Trigonal CdHgZr2S6 from first principles

CdHgZr2S6 was built from HgZrS3 (R3c; itself made from Al2O3 by substitution) by replacing 50% of the Hg by Cd in an ordered pattern.

VASP relaxed the cell in PBEsol, with PBE PAW potentials (S, Zr_sv, Cd, Hg), a 450 eV cutoff, Gaussian smearing of 0.02 eV. That geometry also served for the hybrid HSE06@PBE (GPAW).

Computing times, on virtual CPUs of a shared server
Method | k-points | One run
PBEsol (VASP) | 5×5×5 | not given
SCAN (VASP) | 5×5×5 | not given
HSE06@PBE (GPAW) | 3×3×3 | 2.3 min on 4 CPUs
One run is the wall time to compute the 10-atom cell from scratch, at fixed geometry with those k-points, plus any analysis of its bands, orbitals and charges, which differs between methods.

A machine-learned potential finds that this structure, once disturbed, distorts and gains at least 10 meV per atom. The HSE06@PBE k-mesh misses a band edge, which was reached by a step of 0.43 eV along the PBEsol bands. Spin-orbit coupling is left out of the properties listed below, though the crystal holds Hg. The formation energy's elemental references include the S8 molecule.

The crystal is trigonal (R32). Its primitive cell in JSON:
{"lattice_angstrom": [[3.3036, 1.9073, 5.835], [-3.3036, 1.9073, 5.835], [0.0, -3.8146, 5.835]], "species": ["S", "S", "S", "S", "S", "S", "Zr", "Zr", "Cd", "Hg"], "fractional": [[0.2747, 0.9, 0.5253], [0.4, 0.7743, 0.0257], [0.5253, 0.2747, 0.9], [0.9, 0.5253, 0.2747], [0.0257, 0.4, 0.7743], [0.7743, 0.0257, 0.4], [0.1491, 0.1491, 0.1491], [0.6509, 0.6509, 0.6509], [0.4, 0.4, 0.4], [0.9, 0.9, 0.9]]}

At 0 K, PBEsol finds it unstable, with imaginary vibration at the zone centre (down to 42i cm⁻¹).

Method | Band gap (eV) | Formation energy (eV/atom) | Volume per atom (Å³) | Bulk modulus (GPa)
PBEsol | 0.79 | −0.982 | 22.06 | 88
HSE06@PBE | 2.03 | n/a | n/a | n/a

In PBEsol the gap is indirect; the valence edge is mainly S p; the conduction edge is mainly Zr d.